Relaxed structures: SnSi2Ge3

In SnSi2Ge3, one Sn atom in 4 was replaced by V or Sb. All runs used one cell of 24 atoms, in which the atoms and the lattice relaxed.

V substituting for Sn in SnSi2Ge3 (P3m1), 1 in 4, spin-polarized, relaxed in PBEsol (GPAW):
{"group": "P3m1", "cell": {"a": 8.014, "c": 10.023}, "sites": [["Ge", "1a", 0, 0, 0.9213], ["Ge", "1c", "2/3", "1/3", 0.0088], ["Ge", "1c", "2/3", "1/3", 0.2555], ["Ge", "3d", 0.0007, 0.5003, 0.9263], ["Ge", "3d", 0.1657, 0.3314, 0.0085], ["Ge", "3d", 0.1672, 0.3344, 0.2544], ["Si", "1b", "1/3", "2/3", 0.3336], ["Si", "1b", "1/3", "2/3", 0.5672], ["Si", "3d", 0.3061, 0.1531, 0.5641], ["Si", "3d", 0.3327, 0.1664, 0.3307], ["Sn", "3d", 0.5027, 0.0054, 0.6626], ["V", "1a", 0, 0, 0.6739]]}

Sb substituting for Sn in SnSi2Ge3 (P3m1), 1 in 4, relaxed in PBEsol (GPAW):
{"group": "P3m1", "cell": {"a": 8.141, "c": 9.964}, "sites": [["Ge", "1a", 0, 0, 0.934], ["Ge", "1c", "2/3", "1/3", 0.0109], ["Ge", "1c", "2/3", "1/3", 0.2599], ["Ge", "3d", 0.1665, 0.3331, 0.2553], ["Ge", "3d", 0.1681, 0.3363, 0.0072], ["Ge", "3d", 0.5007, 0.0014, 0.9287], ["Sb", "1a", 0, 0, 0.6616], ["Si", "1b", "1/3", "2/3", 0.328], ["Si", "1b", "1/3", "2/3", 0.563], ["Si", "3d", 0.3312, 0.1656, 0.3286], ["Si", "3d", 0.3382, 0.1691, 0.5637], ["Sn", "3d", 0.0035, 0.5017, 0.6641]]}
